Relaxed structures: HfZr2Ti2N5

Films of HfZr2Ti2N5 with (110) faces were cut to different thicknesses. Each has the bulk's composition, and bare surfaces. The in-plane lattice was held at the bulk's, and all atoms relaxed.

The (110) surface of HfZr2Ti2N5 (I4mm), 4.4 Å film, relaxed in PBEsol:
20
Lattice="4.4314 0 0 -2.2157 11.0521 0 0 0 15.2158" pbc="T T F"
N 0 0.016 6.487
Zr 0 2.217 6.528
N 2.216 2.208 6.522
N 0 4.433 6.474
Hf 0 6.587 6.543
N 2.216 6.561 6.531
N 0 8.882 6.462
Zr 2.216 8.896 6.54
Ti 2.216 0.013 6.668
Ti 2.216 4.396 6.67
Ti 0 0.013 8.548
Ti 0 4.396 8.546
N 2.216 0.016 8.729
N 0 2.208 8.694
Zr 2.216 2.217 8.688
N 2.216 4.433 8.742
N 0 6.561 8.685
Hf 2.216 6.587 8.673
Zr 0 8.896 8.676
N 2.216 8.882 8.754

The (110) surface of HfZr2Ti2N5 (I4mm), 6.6 Å film, relaxed in PBEsol:
30
Lattice="4.4314 0 0 -2.2157 11.0521 0 0 0 17.4316" pbc="T T F"
N 2.216 2.209 6.42
N 2.216 6.552 6.425
N 0 8.887 6.383
N 0 0.014 6.509
N 0 4.435 6.502
Zr 0 2.214 6.591
Hf 0 6.57 6.6
Zr 2.216 8.905 6.574
Ti 2.216 0.017 6.726
Ti 2.216 4.403 6.728
Ti 0 0.006 8.716
N 2.216 0.026 8.716
N 0 2.197 8.716
Zr 2.216 2.226 8.716
Ti 0 4.386 8.716
N 2.216 4.435 8.716
N 0 6.572 8.716
Hf 2.216 6.607 8.716
Zr 0 8.881 8.716
N 2.216 8.877 8.716
Ti 2.216 0.017 10.706
Ti 2.216 4.403 10.704
Zr 0 2.214 10.841
Hf 0 6.57 10.831
N 0 0.014 10.922
N 0 4.435 10.929
Zr 2.216 8.905 10.858
N 2.216 2.209 11.011
N 2.216 6.552 11.007
N 0 8.887 11.049

The (110) surface of HfZr2Ti2N5 (I4mm), 8.9 Å film, relaxed in PBEsol:
40
Lattice="4.4314 0 0 -2.2157 11.0521 0 0 0 19.6474" pbc="T T F"
N 2.216 2.209 6.45
N 0 8.877 6.413
N 2.216 6.561 6.464
Zr 2.216 8.911 6.549
N 0 0.018 6.571
Zr 0 2.214 6.578
N 0 4.423 6.561
Hf 0 6.562 6.587
Ti 2.216 0.034 6.745
Ti 2.216 4.385 6.751
N 2.216 8.878 8.643
N 2.216 0.029 8.724
N 0 2.199 8.654
N 2.216 4.434 8.724
N 0 6.572 8.655
Zr 0 8.898 8.744
Zr 2.216 2.225 8.75
Ti 0 4.41 8.828
Hf 2.216 6.593 8.752
Ti 2.216 11.035 8.818
Ti 2.216 4.41 10.819
Ti 0 11.035 10.829
N 0 0.029 10.923
Zr 0 2.225 10.897
N 0 4.434 10.924
Hf 0 6.593 10.895
Zr 2.216 8.898 10.904
N 2.216 2.199 10.993
N 2.216 6.572 10.992
N 0 8.878 11.004
Ti 0 0.034 12.902
Ti 0 4.385 12.896
N 2.216 0.018 13.076
Zr 2.216 2.214 13.069
N 2.216 4.423 13.087
Hf 2.216 6.562 13.06
Zr 0 8.911 13.098
N 0 2.209 13.198
N 0 6.561 13.183
N 2.216 8.877 13.235
